Tetragonal VMnSe2 from first principles

This crystal was modelled from VCoSe2 (P-4m2) by replacing Co by Mn.

Method
The geometry is from rVV10 (our DFT code, 420 eV cutoff) under symmetry constraints. Single-point runs followed with LDA (Quantum ESPRESSO). Values from BEEF-vdW (VASP) follow a separate relaxation.

Computing times, on virtual CPUs of a shared AMD EPYC server
Method | k-points | One run
rVV10 (our DFT code) | 10×10×3 | 74 s on 1 CPU
LDA (Quantum ESPRESSO) | 10×10×3 | not given
BEEF-vdW (VASP) | 10×10×3 | not given
PBEsol+DMFT (w2dynamics) | 14×14×8 | not given
One run is the wall time to compute the 8-atom cell from scratch, at fixed geometry with those k-points, plus any analysis of its bands, orbitals and charges, which differs between methods. DMFT's k-points and times are for primitive cells, which can have fewer atoms, and one run covers its bands and all the iterations of its loop.

The formation energy's elemental references include antiferromagnetic fcc Mn. BEEF-vdW is a GGA with nonlocal correlation for dispersion forces, fitted with surface chemistry in mind. The density of states is a broadened average over interpolated bands, and can be 20% or more from the value at the Fermi level itself. Bulk VMnSe2 was computed with one antiparallel order, which can lower its symmetry. At its relaxed geometry under rVV10, the parallel order ends within 15 meV per magnetic atom, so the true order is left open. The geometry comes from the rVV10 functional, which tends to make lattice constants too large, by up to about 3%.

Properties
Formation energy (eV/atom): rVV10 gives −0.449, BEEF-vdW gives −0.530
Volume per atom (Å³): rVV10 gives 20.05, BEEF-vdW gives 23.98
Bulk modulus (GPa): rVV10 gives 32
Density of states within 0.4 eV of E_F (states/eV per atom): rVV10 gives 0.47, LDA gives 0.51, BEEF-vdW gives 0.53
Shear modulus (GPa): rVV10 gives 18

It has no band gap in rVV10, and the states at the Fermi level are mainly Mn d and V d. r2SCAN+D3(BJ) in our DFT code has no result, as it relaxes the crystal to another structure. The hybrid HSE06+D3(BJ) in our DFT code has no result, as it relaxes the crystal to another structure. Dynamical mean-field theory (PBEsol+DMFT in w2dynamics; U = 6 eV and J = 0.76 eV on Mn d; U = 4.9 eV and J = 0.64 eV on V d; a static U of 3 eV on Se p) describes the paramagnet at 600 K. Such results depend on U and J, and some true Mott insulators stay metals. The paramagnet is a metal whose quasiparticles are damped, so its mass enhancement is rough. It has a mass enhancement of 3.9 and unscreened d moments of up to 1.8 μB.

Stability
At 0 K, rVV10 finds no imaginary vibration at the zone centre.

Structure
The crystal is tetragonal, P-4m2 (No. 115), with a = 3.627 Å, c = 6.095 Å. Its sites are V 1b (1/2, 1/2, 0); Mn 1a (0, 0, 0); Se 2g (1/2, 0, 0.277).